NiSe6I2 (P-1)

NiSe6I2 was built from PdSe6Br2 (P-1) by replacing Pd by Ni, then replacing Br by I.

Our DFT code relaxed the cell in r2SCAN+rVV10, with our DFT code's soft PAW datasets, plane waves to 500 eV, Gaussian smearing of 0.02 eV. That geometry also served for the hybrid HSE06 (VASP).

Computing times, on virtual CPUs of a shared AMD EPYC server
Method | k-points | One run
r2SCAN+rVV10 (our DFT code) | 6×4×4 | 66 s on 2 CPUs
r2SCAN+rVV10 (VASP) | 6×4×4 | not given
SCAN (VASP) | 6×4×4 | not given
MS1 (VASP) | 6×4×4 | not given
HSE06 (VASP) | 4×2×2 | not given
PBE0 (our DFT code) | 4×2×2 | 2 min on 1 CPU
One run is the wall time to compute the 9-atom cell from scratch, at fixed geometry with those k-points, plus any analysis of its bands, orbitals and charges, which differs between methods.

The properties listed below are for a state with no moment on Ni. Spin-orbit coupling is left out of the properties listed below, though the crystal holds I. The formation energy's elemental references include the I2 molecule.

The crystal is triclinic (P-1). Its primitive cell in JSON:
{"lattice_angstrom": [[4.4072, -0.0166, 0.0244], [1.2189, 7.5838, 0.1675], [0.5239, 3.3983, 7.5385]], "species": ["Se", "Se", "Se", "Se", "Se", "Se", "I", "I", "Ni"], "fractional": [[0.076, 0.5195, 0.7472], [0.924, 0.4805, 0.2528], [0.1399, 0.7441, 0.2717], [0.8601, 0.2559, 0.7283], [0.1785, 0.2169, 0.4942], [0.8215, 0.7831, 0.5058], [0.4167, 0.8266, 0.8782], [0.5833, 0.1734, 0.1218], [0.0, 0.0, 0.0]]}

At 0 K, r2SCAN+rVV10 finds no imaginary vibration at the zone centre.

Method | Band gap (eV) | Formation energy (eV/atom) | Volume per atom (Å³)
r2SCAN+rVV10 | 0.47 | −0.161 | 27.73
HSE06 | 1.57 | n/a | n/a

In r2SCAN+rVV10 the gap is indirect; the valence edge is mainly Ni d and I p; the conduction edge is mainly Se p and Ni d. PBE0 typically makes a semiconductor's gap 0.5 eV too wide. The hybrid PBE0 in our DFT code disagrees on the band gap, giving 2.27 eV. LDA in the program VASP disagrees on the volume per atom, giving 24.86 Å³.